Crystal record: TiVZn4 (F-43m)

This crystal was built from TiNbZn4 (F-43m) by replacing Nb by V.

Structure relaxed by r2SCAN in our DFT code. Relaxed separately: the hybrid HSE06 (our DFT code) and PBEsol (our DFT code).

Computing times, on virtual CPUs of a shared AMD EPYC server
Method | k-points | One run
r2SCAN (our DFT code) | 10×10×10 | 87 s on 1 CPU
r2SCAN (VASP) | 10×10×10 | not given
PBEsol (our DFT code) | 10×10×10 | 54 s on 1 CPU
r2SCAN (our DFT code, second run) | 10×10×10 | 56 s on 1 CPU
r2SCAN-L (VASP) | 10×10×10 | not given
HSE06 (our DFT code) | 8×8×8 | 82 s on 8 CPUs
PBEsol+DMFT (w2dynamics) | 14×14×14 | not given
One run is the wall time to compute the 6-atom cell from scratch, at fixed geometry with those k-points, plus any analysis of its bands, orbitals and charges, which differs between methods. DMFT's k-points and times are for primitive cells, which can have fewer atoms, and one run covers its bands and all the iterations of its loop.

r2SCAN tends to overstate a metal's moments. HSE06 tends to make a metal's bands too wide and its moments too large, so a GGA is often nearer to measurement. The density of states is a broadened average over interpolated bands, and can be 20% or more from the value at the Fermi level itself. Bulk TiVZn4 was computed with parallel spins. At its relaxed geometry under PBEsol, the lower of two antiparallel starts ends about 40 meV per magnetic atom lower, so the moment, gap and stability given are not the ground state's. That test may not hold for r2SCAN, which finds much larger moments.

Formation energy (eV/atom): r2SCAN gives −0.186, HSE06 gives −0.193, PBEsol gives −0.092
Spin moment per atom (μB): r2SCAN gives 0.45, HSE06 gives 0.49, PBEsol gives 0.32
Volume per atom (Å³): r2SCAN gives 14.43, HSE06 gives 14.96, PBEsol gives 13.94
Density of states at E_F (states/eV per atom): r2SCAN gives 0.48, HSE06 gives 0.20, PBEsol gives 0.96

It has no band gap in r2SCAN, and the states at the Fermi level are mainly Ti d and V d. It has none in HSE06 either. The hybrid HSE12 in our DFT code has no result, as its electronic state failed the program's own checks. Dynamical mean-field theory (PBEsol+DMFT in w2dynamics; U = 3.7 eV and J = 0.57 eV on Ti d; U = 4.9 eV and J = 0.64 eV on V d) describes the paramagnet at 600 K. Such results depend on U and J. The paramagnet is a bad metal, in which d electrons of V scatter too strongly to form quasiparticles, so it has no mass enhancement. It has unscreened d moments of up to 2.3 μB.

At 0 K, PBEsol finds no imaginary vibration at the zone centre.

The crystal is cubic (F-43m). Its primitive cell in JSON:
{"lattice_angstrom": [[0.0, 3.5113, 3.5113], [3.5113, 0.0, 3.5113], [3.5113, 3.5113, 0.0]], "species": ["Ti", "Zn", "Zn", "Zn", "Zn", "V"], "fractional": [[0.0, 0.0, 0.0], [0.3749, 0.8753, 0.3749], [0.3749, 0.3749, 0.8753], [0.3749, 0.3749, 0.3749], [0.8753, 0.3749, 0.3749], [0.75, 0.75, 0.75]]}